Relaxed structures: Ag5Pb2O6

One point defect at a time was put into Ag5Pb2O6: O vacancy; Pb vacancy. The perfect cell has 26 atoms. Its lattice was held, and the atoms relaxed.

A neutral O vacancy in Ag5Pb2O6 (P-31m), 26-atom cell, relaxed in r2SCAN (VASP):
25
Lattice="5.9586 0 0 -2.9793 5.1603 0 0 0 12.9319" pbc="T T T"
Pb 3.004 1.769 0.223
Pb -0.055 3.443 0.223
O 1.027 1.744 1.42
O 0.956 5.143 1.42
Ag -2.753 4.768 1.642
Ag -1.62 2.805 3.235
Ag 3.129 0.014 3.364
Ag 1.402 2.458 3.364
Ag -0.003 0.005 4.65
O 2.262 0.003 5.307
O -1.134 1.964 5.281
O 1.846 3.203 5.307
Pb 2.985 1.724 6.57
Pb -0.006 3.437 6.57
O 3.682 0.006 7.84
O 1.133 1.974 7.84
O -1.871 3.241 7.797
Ag -0.018 0.032 8.45
Ag -1.522 2.636 9.799
Ag 2.968 0.063 9.862
Ag 1.441 2.622 9.862
Ag -2.974 5.151 11.448
O -1.139 1.973 11.734
O 2.274 0.112 11.864
O 1.745 3.247 11.864

A neutral O vacancy in Ag5Pb2O6 (P-31m), 26-atom cell, relaxed in PBEsol (VASP):
25
Lattice="5.9147 0 0 -2.9574 5.1223 0 0 0 12.8503" pbc="T T T"
Pb 2.978 1.774 0.224
Pb -0.068 3.431 0.224
O 1.005 1.732 1.41
O 0.955 5.118 1.41
Ag -2.725 4.719 1.64
Ag -1.613 2.794 3.242
Ag 3.088 0.018 3.332
Ag 1.398 2.457 3.332
Ag -0.006 0.01 4.522
O -1.109 1.92 5.237
O 1.846 3.193 5.255
O -0.731 5.12 5.255
Pb 2.965 1.706 6.528
Pb -0.003 3.407 6.528
O 3.68 0.001 7.809
O 1.116 1.936 7.809
O -1.865 3.23 7.769
Ag -0.015 0.025 8.494
Ag -1.503 2.604 9.739
Ag 2.936 0.06 9.792
Ag 1.437 2.609 9.792
Ag -2.947 5.104 11.398
O -1.125 1.949 11.661
O 2.245 0.113 11.77
O 1.737 3.235 11.77

A neutral Pb vacancy in Ag5Pb2O6 (P-31m), 26-atom cell, relaxed in r2SCAN (VASP):
{"group": "P312", "cell": {"a": 5.959, "c": 12.932}, "sites": [["Ag", "2g", 0, 0, 0.1133], ["Ag", "2g", 0, 0, 0.349], ["Ag", "6l", 0.4971, 0.0023, 0.7509], ["O", "6l", 0.0021, 0.3778, 0.4046], ["O", "6l", 0.3717, 0.0512, 0.8932], ["Pb", "1d", "1/3", "2/3", 0.5], ["Pb", "1e", "2/3", "1/3", 0], ["Pb", "1f", "2/3", "1/3", 0.5]]}

A neutral Pb vacancy in Ag5Pb2O6 (P-31m), 26-atom cell, relaxed in PBEsol (VASP):
{"group": "P312", "cell": {"a": 5.915, "c": 12.85}, "sites": [["Ag", "2g", 0, 0, 0.1147], ["Ag", "2g", 0, 0, 0.3428], ["Ag", "6l", 0.4947, 0.0032, 0.75], ["O", "6l", 0.0022, 0.374, 0.403], ["O", "6l", 0.3691, 0.0436, 0.8929], ["Pb", "1d", "1/3", "2/3", 0.5], ["Pb", "1e", "2/3", "1/3", 0], ["Pb", "1f", "2/3", "1/3", 0.5]]}
